Relaxed structures: PdTl2F6

In PdTl2F6, one Tl atom in 6 was replaced by In or Pb. All runs used one cell of 27 atoms, in which the atoms and the lattice relaxed.

PdTl2F6 (P-3m1), relaxed in r2SCAN+rVV10:
{"group": "P-3m1", "cell": {"a": 5.843, "c": 4.652}, "sites": [["F", "6i", 0.1593, 0.3186, 0.7735], ["Pd", "1a", 0, 0, 0], ["Tl", "2d", "1/3", "2/3", 0.2999]]}

PdTl2F6 (P-3m1), relaxed in HSE12:
{"group": "P-3m1", "cell": {"a": 5.99, "c": 4.97}, "sites": [["F", "6i", 0.1524, 0.3047, 0.2119], ["Pd", "1a", 0, 0, 0], ["Tl", "2d", "1/3", "2/3", 0.7049]]}

In substituting for Tl in PdTl2F6 (P-3m1), 1 in 6, relaxed in HSE06 (doubtful: two programs disagree under PBEsol):
{"group": "R3", "cell": {"a": 10.42, "c": 14.951}, "sites": [["F", "9b", 0.0012, 0.519, 0.2659], ["F", "9b", 0.0045, 0.5141, 0.9345], ["F", "9b", 0.0055, 0.8236, 0.0713], ["F", "9b", 0.1474, 0.6692, 0.4099], ["F", "9b", 0.1556, 0.8185, 0.9303], ["F", "9b", 0.1596, 0.6714, 0.0749], ["In", "3a", 0, 0, 0.5319], ["Pd", "9b", 0.0051, 0.6683, 0.003], ["Tl", "3a", 0, 0, 0.2257], ["Tl", "3a", 0, 0, 0.9038], ["Tl", "9b", 0.0071, 0.3245, 0.7564]]}

In substituting for Tl in PdTl2F6 (P-3m1), 1 in 6, relaxed in PBEsol (doubtful: two programs disagree under PBEsol):
{"group": "R3", "cell": {"a": 10.13, "c": 14.202}, "sites": [["F", "9b", 0.0008, 0.8256, 0.0729], ["F", "9b", 0.0008, 0.5011, 0.9306], ["F", "9b", 0.0139, 0.5169, 0.2604], ["F", "9b", 0.1584, 0.8202, 0.9258], ["F", "9b", 0.1603, 0.6721, 0.4132], ["F", "9b", 0.1658, 0.6698, 0.0796], ["In", "3a", 0, 0, 0.5288], ["Pd", "9b", 0.0012, 0.6626, 0.0023], ["Tl", "3a", 0, 0, 0.2271], ["Tl", "3a", 0, 0, 0.9034], ["Tl", "9b", 0.0058, 0.3492, 0.4287]]}

In substituting for Tl in PdTl2F6 (P-3m1), 1 in 6, relaxed in r2SCAN (doubtful: two programs disagree under PBEsol):
{"group": "R3", "cell": {"a": 10.181, "c": 14.145}, "sites": [["F", "9b", 0.0007, 0.5015, 0.5964], ["F", "9b", 0.0015, 0.8242, 0.7406], ["F", "9b", 0.0134, 0.5179, 0.9264], ["F", "9b", 0.1583, 0.8191, 0.5923], ["F", "9b", 0.16, 0.6724, 0.0803], ["F", "9b", 0.166, 0.6685, 0.7476], ["In", "3a", 0, 0, 0.1918], ["Pd", "9b", 0.0016, 0.6621, 0.669], ["Tl", "3a", 0, 0, 0.5693], ["Tl", "3a", 0, 0, 0.8923], ["Tl", "9b", 0.0051, 0.3496, 0.0963]]}

In substituting for Tl in PdTl2F6 (P-3m1), 1 in 6, relaxed in r2SCAN+rVV10:
{"group": "R3", "cell": {"a": 10.057, "c": 13.843}, "sites": [["F", "9b", 0.0239, 0.5199, 0.9237], ["F", "9b", 0.1578, 0.8196, 0.5905], ["F", "9b", 0.158, 0.6677, 0.4082], ["F", "9b", 0.1645, 0.3347, 0.9276], ["F", "9b", 0.1661, 0.6749, 0.0813], ["F", "9b", 0.1668, 0.164, 0.0829], ["In", "3a", 0, 0, 0.1958], ["Pd", "9b", 0.0074, 0.6738, 0.0021], ["Tl", "3a", 0, 0, 0.57], ["Tl", "3a", 0, 0, 0.8946], ["Tl", "9b", 0.0024, 0.3472, 0.0969]]}

In substituting for Tl in PdTl2F6 (P-3m1), 1 in 6, relaxed in HSE12:
{"group": "R3", "cell": {"a": 10.398, "c": 14.909}, "sites": [["F", "9b", 0.0008, 0.5191, 0.9326], ["F", "9b", 0.0047, 0.5148, 0.601], ["F", "9b", 0.0054, 0.8233, 0.738], ["F", "9b", 0.147, 0.6691, 0.0764], ["F", "9b", 0.1551, 0.8185, 0.5969], ["F", "9b", 0.1592, 0.6716, 0.7413], ["In", "3a", 0, 0, 0.1999], ["Pd", "9b", 0.0051, 0.6686, 0.6696], ["Tl", "3a", 0, 0, 0.5697], ["Tl", "3a", 0, 0, 0.8922], ["Tl", "9b", 0.0066, 0.3246, 0.4235]]}

Pb substituting for Tl in PdTl2F6 (P-3m1), 1 in 6, spin-polarized, relaxed in HSE06 (doubtful: two programs disagree under PBEsol):
{"group": "R3", "cell": {"a": 10.34, "c": 15.335}, "sites": [["F", "9b", 0.0009, 0.5195, 0.589], ["F", "9b", 0.0069, 0.8218, 0.3955], ["F", "9b", 0.0191, 0.5154, 0.2601], ["F", "9b", 0.1519, 0.672, 0.7308], ["F", "9b", 0.16, 0.158, 0.7295], ["F", "9b", 0.1695, 0.8163, 0.258], ["Pb", "3a", 0, 0, 0.6174], ["Pd", "9b", 0.009, 0.6669, 0.3276], ["Tl", "3a", 0, 0, 0.2583], ["Tl", "3a", 0, 0, 0.9157], ["Tl", "9b", 0.0062, 0.3525, 0.779]]}

Pb substituting for Tl in PdTl2F6 (P-3m1), 1 in 6, spin-polarized, relaxed in PBEsol (doubtful: two programs disagree under PBEsol):
{"group": "R3", "cell": {"a": 10.126, "c": 14.411}, "sites": [["F", "9b", 0.0005, 0.5095, 0.5889], ["F", "9b", 0.005, 0.8291, 0.4018], ["F", "9b", 0.0182, 0.5119, 0.2585], ["F", "9b", 0.1559, 0.6688, 0.7381], ["F", "9b", 0.1583, 0.1546, 0.7347], ["F", "9b", 0.1729, 0.8218, 0.256], ["Pb", "3a", 0, 0, 0.6071], ["Pd", "9b", 0.007, 0.6682, 0.3302], ["Tl", "3a", 0, 0, 0.2466], ["Tl", "3a", 0, 0, 0.9125], ["Tl", "9b", 0.0039, 0.3469, 0.7698]]}

Pb substituting for Tl in PdTl2F6 (P-3m1), 1 in 6, spin-polarized, relaxed in r2SCAN (doubtful: two programs disagree under PBEsol):
{"group": "R3", "cell": {"a": 10.175, "c": 14.275}, "sites": [["F", "9b", 0.0056, 0.8285, 0.0708], ["F", "9b", 0.0166, 0.513, 0.924], ["F", "9b", 0.155, 0.669, 0.4066], ["F", "9b", 0.157, 0.1538, 0.4009], ["F", "9b", 0.1579, 0.8243, 0.5893], ["F", "9b", 0.1714, 0.8219, 0.9224], ["Pb", "3a", 0, 0, 0.2709], ["Pd", "9b", 0.0067, 0.6686, 0.9976], ["Tl", "3a", 0, 0, 0.5776], ["Tl", "3a", 0, 0, 0.9086], ["Tl", "9b", 0.0026, 0.3444, 0.4361]]}

Pb substituting for Tl in PdTl2F6 (P-3m1), 1 in 6, spin-polarized, relaxed in r2SCAN+rVV10:
{"group": "R3", "cell": {"a": 10.084, "c": 13.889}, "sites": [["F", "9b", 0.005, 0.8313, 0.4074], ["F", "9b", 0.0156, 0.5127, 0.2559], ["F", "9b", 0.1554, 0.6677, 0.743], ["F", "9b", 0.1563, 0.1527, 0.7354], ["F", "9b", 0.1615, 0.8273, 0.9223], ["F", "9b", 0.1721, 0.824, 0.2547], ["Pb", "3a", 0, 0, 0.597], ["Pd", "9b", 0.0061, 0.6697, 0.332], ["Tl", "3a", 0, 0, 0.2395], ["Tl", "3a", 0, 0, 0.9102], ["Tl", "9b", 0.0036, 0.3416, 0.767]]}

Pb substituting for Tl in PdTl2F6 (P-3m1), 1 in 6, spin-polarized, relaxed in HSE12 (doubtful: the result may have an error that comes from the set-up or the analysis):
{"group": "R3", "cell": {"a": 10.316, "c": 15.287}, "sites": [["F", "9b", 0.0009, 0.5197, 0.5889], ["F", "9b", 0.0073, 0.8216, 0.3954], ["F", "9b", 0.0188, 0.5156, 0.2599], ["F", "9b", 0.1516, 0.672, 0.7308], ["F", "9b", 0.1599, 0.158, 0.7292], ["F", "9b", 0.1692, 0.816, 0.2578], ["Pb", "3a", 0, 0, 0.617], ["Pd", "9b", 0.009, 0.6669, 0.3275], ["Tl", "3a", 0, 0, 0.2589], ["Tl", "3a", 0, 0, 0.9159], ["Tl", "9b", 0.007, 0.3525, 0.7799]]}
